Relaxed structures: Hf2ZrS2Se4

A uniaxial stress strained a sheet of Hf2ZrS2Se4 in its plane, at right angles to a shortest lattice vector. Positive strain is tensile. The atoms and the rest of the lattice relaxed, so that the only stress is the imposed one.

A sheet of Hf2ZrS2Se4, relaxed in r2SCAN:
9
Lattice="0 6.4834 0 -5.618 -3.2417 0 0 0 16.2069" pbc="T T F"
Se -3.75 -0.013 6.531
Se 0 0.029 6.533
Se -1.868 3.229 6.531
Hf -1.892 1.069 8.116
Hf -3.726 4.31 8.116
Zr 0 4.342 8.131
S -1.895 -1.069 9.495
S -3.723 2.173 9.495
Se 0 2.139 9.685

A sheet of Hf2ZrS2Se4, relaxed in PBEsol:
9
Lattice="0 6.3758 0 -5.5238 -3.1879 0 0 0 16.2069" pbc="T T F"
Se -3.689 -0.011 6.513
Se 0 0.026 6.515
Se -1.835 3.177 6.513
Hf -1.86 1.05 8.118
Hf -3.664 4.238 8.118
Zr 0 4.268 8.134
S -1.861 -1.052 9.511
S -3.663 2.136 9.511
Se 0 2.106 9.702

A sheet of Hf2ZrS2Se4, +0.75% uniaxial strain in its plane, at right angles to a shortest lattice vector, relaxed in r2SCAN:
9
Lattice="0 6.4738 0 -5.6601 -3.2369 0 0 0 16.2069" pbc="T T F"
Se -3.778 -0.01 6.535
Se 0 0.032 6.539
Se -1.882 3.227 6.535
Hf -1.908 1.068 8.116
Hf -3.752 4.305 8.116
Zr 0 4.338 8.132
S -1.91 -1.072 9.49
S -3.75 2.165 9.49
Se 0 2.131 9.68

A sheet of Hf2ZrS2Se4, +0.75% uniaxial strain in its plane, at right angles to a shortest lattice vector, relaxed in PBEsol:
9
Lattice="0 6.3666 0 -5.5648 -3.1833 0 0 0 16.2069" pbc="T T F"
Se -3.717 -0.006 6.517
Se 0 0.031 6.52
Se -1.848 3.178 6.517
Hf -1.875 1.048 8.117
Hf -3.69 4.231 8.117
Zr 0 4.262 8.136
S -1.876 -1.054 9.506
S -3.689 2.129 9.506
Se 0 2.098 9.696

A sheet of Hf2ZrS2Se4, +1.5% uniaxial strain in its plane, at right angles to a shortest lattice vector, relaxed in r2SCAN:
9
Lattice="0 6.4643 0 -5.7023 -3.2321 0 0 0 16.2069" pbc="T T F"
Se -3.807 -0.006 6.54
Se 0 0.036 6.545
Se -1.896 3.227 6.54
Hf -1.923 1.067 8.116
Hf -3.779 4.299 8.116
Zr 0 4.332 8.133
S -1.925 -1.075 9.485
S -3.777 2.157 9.485
Se 0 2.124 9.674

A sheet of Hf2ZrS2Se4, +1.5% uniaxial strain in its plane, at right angles to a shortest lattice vector, relaxed in PBEsol:
9
Lattice="0 6.357 0 -5.6063 -3.1785 0 0 0 16.2069" pbc="T T F"
Se -3.745 -0.003 6.522
Se 0 0.033 6.526
Se -1.861 3.176 6.522
Hf -1.89 1.049 8.117
Hf -3.717 4.228 8.117
Zr 0 4.259 8.137
S -1.891 -1.059 9.501
S -3.715 2.12 9.501
Se 0 2.089 9.691

A sheet of Hf2ZrS2Se4, +2.25% uniaxial strain in its plane, at right angles to a shortest lattice vector, relaxed in r2SCAN:
9
Lattice="0 6.4547 0 -5.7444 -3.2273 0 0 0 16.2069" pbc="T T F"
Se -3.835 -0.002 6.544
Se -1.909 3.225 6.544
Se 0 0.039 6.55
Hf -1.938 1.066 8.115
Hf -3.806 4.293 8.115
Zr 0 4.326 8.135
S -1.94 -1.077 9.48
S -3.804 2.15 9.48
Se 0 2.116 9.669

A sheet of Hf2ZrS2Se4, +2.25% uniaxial strain in its plane, at right angles to a shortest lattice vector, relaxed in PBEsol:
9
Lattice="0 6.3473 0 -5.6477 -3.1737 0 0 0 16.2069" pbc="T T F"
Se -3.773 0.001 6.526
Se 0 0.037 6.532
Se -1.874 3.175 6.526
Hf -1.905 1.048 8.116
Hf -3.743 4.222 8.116
Zr 0 4.254 8.139
S -1.906 -1.062 9.496
S -3.742 2.112 9.496
Se 0 2.08 9.685

A sheet of Hf2ZrS2Se4, +2.25% uniaxial strain in its plane, at right angles to a shortest lattice vector, other dimensions held, relaxed in r2SCAN:
9
Lattice="0 6.4834 0 -5.7444 -3.2417 0 0 0 16.2069" pbc="T T F"
Se -3.835 -0.004 6.548
Se -1.909 3.238 6.548
Se 0 0.038 6.554
Hf -1.939 1.069 8.116
Hf -3.806 4.311 8.116
Zr 0 4.345 8.134
S -1.94 -1.08 9.476
S -3.805 2.162 9.476
Se 0 2.128 9.665

A sheet of Hf2ZrS2Se4, +2.25% uniaxial strain in its plane, at right angles to a shortest lattice vector, other dimensions held, relaxed in PBEsol:
9
Lattice="0 6.3753 0 -5.6477 -3.1877 0 0 0 16.2069" pbc="T T F"
Se -3.774 -0.001 6.53
Se 0 0.036 6.535
Se -1.874 3.187 6.53
Hf -1.905 1.052 8.116
Hf -3.743 4.24 8.116
Zr 0 4.272 8.139
S -1.906 -1.064 9.492
S -3.742 2.124 9.492
Se 0 2.092 9.681
